Relaxed structures: ZnInGaSe3Te

In ZnInGaSe3Te, a fraction x of the Se atoms was replaced by S. Every composition used one cell of 7 atoms with 3 of these sites, and the atoms and the lattice relaxed.

ZnInGaSe3Te (P1), relaxed in WC (SIESTA):
7
Lattice="5.8095 -0.007 -0.0028 -0.134 5.8088 0.0001 -2.77 -2.8411 5.6448" pbc="T T T"
In 2.747 2.998 0.018
Zn 5.671 5.8 -0.002
Se 1.359 4.593 1.58
Te 4.215 1.299 1.674
Ga -0.03 3.045 2.895
Se -1.514 -1.353 4.104
Se 1.54 1.566 4.091

ZnInGaSe2STe (P1), relaxed in WC (SIESTA):
7
Lattice="5.7999 -0.0434 0.0262 -0.1702 5.7374 -0.0083 -2.7196 -2.7958 5.5433" pbc="T T T"
In 2.707 2.902 0.031
Se 1.324 4.538 1.544
Te 4.2 1.221 1.675
Ga -0.087 3.033 2.871
Se 1.521 1.553 4.01
S -1.408 -1.369 4.075
Zn -2.683 -2.751 5.493

ZnInGaSeS2Te (P1), relaxed in PBEsol (our DFT code):
7
Lattice="5.7138 -0.0823 0.0244 -0.2072 5.7081 0.0236 -2.6612 -2.7316 5.4054" pbc="T T T"
Se 1.255 4.493 1.487
Te 4.13 1.196 1.65
Ga -0.061 2.995 2.844
S -1.328 -1.373 3.979
S 1.421 1.657 3.997
In 0.024 0.161 5.426
Zn 2.827 2.916 5.382

ZnInGaSeS2Te (P1), relaxed in WC (SIESTA):
7
Lattice="5.7354 -0.0775 0.0182 -0.203 5.7206 0.0149 -2.6798 -2.7486 5.44" pbc="T T T"
Se 1.29 4.526 1.517
Te 4.124 1.186 1.667
Ga -0.062 2.996 2.856
S -1.365 -1.358 3.982
S 1.443 1.62 3.988
Zn 2.834 2.914 5.397
In 0.017 0.156 5.455

ZnInGaS3Te (P1), relaxed in PBEsol (our DFT code):
7
Lattice="5.6437 -0.0625 0.0522 -0.1858 5.6443 0.0522 -2.6108 -2.682 5.3438" pbc="T T T"
In 2.648 2.89 0.064
S 1.201 4.381 1.438
Te 4.089 1.207 1.698
Ga -0.013 3.009 2.813
S -1.296 -1.319 3.945
S 1.451 1.682 3.993
Zn 2.86 2.899 5.417

ZnInGaS3Te (P1), relaxed in WC (SIESTA):
7
Lattice="5.6498 -0.0587 0.0395 -0.1822 5.6465 0.0392 -2.6281 -2.6979 5.3918" pbc="T T T"
In 2.642 2.9 0.053
S 1.241 4.419 1.478
Te 4.07 1.194 1.703
Ga -0.016 3.008 2.823
S -1.342 -1.309 3.956
S 1.462 1.631 3.986
Zn -2.792 2.933 5.397
